Relaxed structures: SiSn

Films of SiSn with (11-20) faces were cut to different thicknesses. Hydrogen caps every broken bond. Indices refer to the conventional cell of the ordered crystal (P3m1). On the cubic axes of the simpler crystal in which Si and Sn aren't told apart, (11-20) is of the type {110}. The in-plane lattice was held at the bulk's, and all atoms relaxed.

The (11-20) surface of SiSn (P3m1), 4.3 Å film, hydrogen-capped, relaxed in PBE (GPAW):
24
Lattice="10.6436 0 0 0 7.3713 0 0 0 17.9749" pbc="T T F"
H 1.328 5.188 6.378
H 1.196 2.342 6.547
H 4.914 2.747 6.621
H 5.019 6.732 6.651
H 8.223 0.814 6.808
H 8.512 4.182 6.853
Sn 1.853 6.101 7.754
Sn 0.753 1.313 7.871
Si 4.455 6.078 7.885
Sn 5.391 3.652 8.022
Si 8.789 1.345 8.1
Si 8.01 3.604 8.152
Si 8.01 7.29 9.823
Si 8.789 5.03 9.875
Sn 5.391 7.338 9.953
Si 4.455 2.392 10.09
Sn 0.753 4.999 10.104
Sn 1.853 2.415 10.221
H 8.512 0.496 11.122
H 8.223 4.5 11.167
H 5.019 3.046 11.324
H 1.196 6.027 11.428
H 4.914 6.432 11.354
H 1.328 1.502 11.597

The (11-20) surface of SiSn (P3m1), 6.4 Å film, hydrogen-capped, relaxed in PBE (GPAW):
30
Lattice="10.6436 0 0 0 7.3713 0 0 0 20.1029" pbc="T T F"
H 1.445 5.095 6.346
H 0.989 2.292 6.374
H 5.008 2.836 6.537
H 5.081 6.824 6.723
H 8.613 4.153 6.942
H 8.052 0.788 6.955
Sn 0.669 1.266 7.737
Sn 1.883 6.108 7.687
Si 4.492 6.122 7.92
Sn 5.435 3.689 7.989
Si 8.727 1.301 8.204
Si 8.05 3.62 8.237
Sn 1.829 2.384 10.051
Si 4.444 2.445 10.051
Sn 0.808 4.994 10.051
Si 8.811 4.979 10.051
Si 8.019 7.323 10.051
Sn 5.357 7.365 10.051
Si 8.727 1.301 11.899
Si 8.05 3.62 11.866
Sn 5.435 3.689 12.114
Si 4.492 6.122 12.183
Sn 0.669 1.266 12.365
Sn 1.883 6.108 12.416
H 8.052 0.788 13.148
H 8.613 4.153 13.161
H 5.081 6.824 13.38
H 5.008 2.836 13.566
H 0.989 2.292 13.729
H 1.445 5.095 13.757

The (11-20) surface of SiSn (P3m1), 8.5 Å film, hydrogen-capped, relaxed in PBE (GPAW):
36
Lattice="10.6436 0 0 0 7.3713 0 0 0 22.2308" pbc="T T F"
H 0.874 2.271 6.28
H 1.513 5.093 6.256
H 5.041 2.848 6.529
H 5.091 6.836 6.718
H 7.983 0.775 7.063
H 8.685 4.165 7.051
Sn 1.883 6.105 7.621
Sn 0.638 1.248 7.664
Si 4.499 6.135 7.915
Sn 5.457 3.706 7.98
Si 8.722 1.291 8.275
Si 8.055 3.618 8.309
Sn 1.853 2.399 9.933
Si 4.464 2.457 10.034
Sn 0.771 4.97 9.963
Sn 5.367 7.37 10.063
Si 8.778 4.951 10.155
Si 8.04 7.343 10.158
Si 8.778 1.265 12.076
Si 8.04 3.657 12.073
Sn 5.367 3.684 12.168
Si 4.464 6.142 12.196
Sn 0.771 1.284 12.268
Sn 1.853 6.084 12.298
Si 8.055 7.304 13.921
Si 8.722 4.977 13.956
Sn 5.457 0.02 14.251
Si 4.499 2.449 14.316
Sn 1.883 2.419 14.61
Sn 0.638 4.934 14.567
H 8.685 0.48 15.18
H 7.983 4.461 15.168
H 5.091 3.151 15.513
H 5.041 6.533 15.702
H 1.513 1.407 15.975
H 0.874 5.957 15.951
